Relaxed structures: ZnS

The amount of Au in ZnS was varied, by putting it in place of one Zn atom in cells of 54, 32 and 16 atoms. In each cell the atoms and the lattice relaxed.

Au substituting for Zn in ZnS (F-43m), 3.7% Au, spin-polarized, relaxed in r2SCAN (our DFT code):
{"group": "F-43m", "cell": {"a": 16.197}, "sites": [["Au", "4a", 0, 0, 0], ["S", "4d", 0.25, 0.25, 0.75], ["S", "16e", "1/12", "1/12", "5/12"], ["S", "16e", 0.0874, 0.0874, 0.0874], ["S", "24g", 0.0835, 0.25, 0.25], ["S", "48h", 0.0834, 0.0834, 0.7501], ["Zn", "16e", 0.1666, 0.1666, 0.6666], ["Zn", "16e", 0.1667, 0.1667, 0.3333], ["Zn", "24f", 0, 0, 0.3333], ["Zn", "48h", 0.0002, 0.1672, 0.8328]]}

Au substituting for Zn in ZnS (F-43m), 3.7% Au, spin-polarized, relaxed in PBEsol (our DFT code) (doubtful):
{"group": "F-43m", "cell": {"a": 16.096}, "sites": [["Au", "4a", 0, 0, 0], ["S", "4d", 0.25, 0.25, 0.75], ["S", "16e", 0.0833, 0.0833, 0.4167], ["S", "16e", 0.087, 0.087, 0.087], ["S", "24g", 0.0835, 0.25, 0.25], ["S", "48h", 0.0833, 0.0833, 0.7501], ["Zn", "16e", 0.1666, 0.1666, 0.6666], ["Zn", "16e", 0.1667, 0.1667, 0.3333], ["Zn", "24f", 0, 0, 0.3332], ["Zn", "48h", 0, 0.1671, 0.8329]]}

Au substituting for Zn in ZnS (F-43m), 6.25% Au, relaxed in r2SCAN (our DFT code):
{"group": "I-43m", "cell": {"a": 10.807}, "sites": [["Au", "2a", 0, 0, 0], ["S", "8c", 0.1312, 0.1312, 0.8688], ["S", "24g", 0.124, 0.124, 0.3744], ["Zn", "6b", 0, 0, 0.5], ["Zn", "24g", 0.0005, 0.251, 0.749]]}

Au substituting for Zn in ZnS (F-43m), 6.25% Au, relaxed in PBEsol (our DFT code):
{"group": "I-43m", "cell": {"a": 10.739}, "sites": [["Au", "2a", 0, 0, 0], ["S", "8c", 0.1306, 0.1306, 0.8694], ["S", "24g", 0.124, 0.124, 0.3743], ["Zn", "6b", 0, 0, 0.5], ["Zn", "24g", 0.0006, 0.251, 0.749]]}

Au substituting for Zn in ZnS (F-43m), 12.5% Au, relaxed in r2SCAN (our DFT code):
{"group": "F-43m", "cell": {"a": 10.839}, "sites": [["Au", "4a", 0, 0, 0], ["S", "16e", 0.1251, 0.1251, 0.6251], ["S", "16e", 0.1297, 0.1297, 0.1297], ["Zn", "4b", 0, 0, 0.5], ["Zn", "24g", 0.0003, 0.25, 0.75]]}

Au substituting for Zn in ZnS (F-43m), 12.5% Au, relaxed in PBEsol (our DFT code):
{"group": "F-43m", "cell": {"a": 10.768}, "sites": [["Au", "4a", 0, 0, 0], ["S", "16e", 0.1251, 0.1251, 0.6251], ["S", "16e", 0.1293, 0.1293, 0.1293], ["Zn", "4b", 0, 0, 0.5], ["Zn", "24g", 0.0002, 0.25, 0.75]]}

Au substituting for Zn in ZnS (F-43m), 12.5% Au, relaxed in LAK (VASP):
{"group": "F-43m", "cell": {"a": 10.998}, "sites": [["Au", "4a", 0, 0, 0], ["S", "16e", 0.1251, 0.1251, 0.6251], ["S", "16e", 0.13, 0.13, 0.13], ["Zn", "4b", 0, 0, 0.5], ["Zn", "24g", 0, 0.25, 0.75]]}
